Tetragonal BaAg4Zn4 from first principles

The starting structure is a calculated one from the Alexandria database (agm003593086).

How was it computed?
r2SCAN: meta-GGA DFT (our DFT code), gave the structure
PBEsol: plane-wave DFT (our DFT code), relaxed for itself
PET-MAD-S 1.6: machine-learned potential, relaxed for itself

Computing times, on virtual CPUs of a shared AMD EPYC server
Method | k-points | One run
r2SCAN (our DFT code) | 7×7×7 | 77 s on 1 CPU
r2SCAN (VASP) | 7×7×7 | not given
PBEsol (our DFT code) | 7×7×7 | 59 s on 1 CPU
r2SCAN+SOC (our DFT code) | 7×7×7 | 66 s on 4 CPUs
HSE06 (our DFT code) | 7×7×7 | 43 s on 12 CPUs
PET-MAD-S 1.6 | n/a | under 1 s on 1 CPU
One run is the wall time to compute the 9-atom cell from scratch, at fixed geometry with those k-points, plus any analysis of its bands, orbitals and charges, which differs between methods.

The density of states is a broadened average over interpolated bands, and can be 20% or more from the value at the Fermi level itself.

Where are the atoms?
The crystal is tetragonal (I4/m). Its primitive cell in POSCAR format:
BaAg4Zn4
1.0
4.6238 -4.6238 -2.2311
-4.6238 4.6238 -2.2311
4.6238 4.6238 2.2311
Zn Ag Ba
4 4 1
Direct
0.6746 0.2248 0.8994
0.3254 0.7752 0.1006
0.2248 0.3254 0.5501
0.7752 0.6746 0.4499
0.4129 0.1219 0.5348
0.5871 0.8781 0.4652
0.1219 0.5871 0.709
0.8781 0.4129 0.291
0 0 0

What does the calculation predict?
Formation energy (eV/atom): r2SCAN gives −0.114, PBEsol gives −0.102, PET-MAD-S 1.6 gives −0.120
Volume per atom (Å³): r2SCAN gives 21.20, PBEsol gives 20.57, PET-MAD-S 1.6 gives 21.12
Bulk modulus (GPa): PBEsol gives 70
Density of states at E_F (states/eV per atom): r2SCAN gives 0.36, PBEsol gives 0.39
Highest phonon at Γ (cm⁻¹): PBEsol gives 223, PET-MAD-S 1.6 gives 211

It has no band gap in r2SCAN. It has none in HSE06 either.

What is known of its stability?
At 0 K, PET-MAD-S 1.6 finds almost no stiffness against one strain.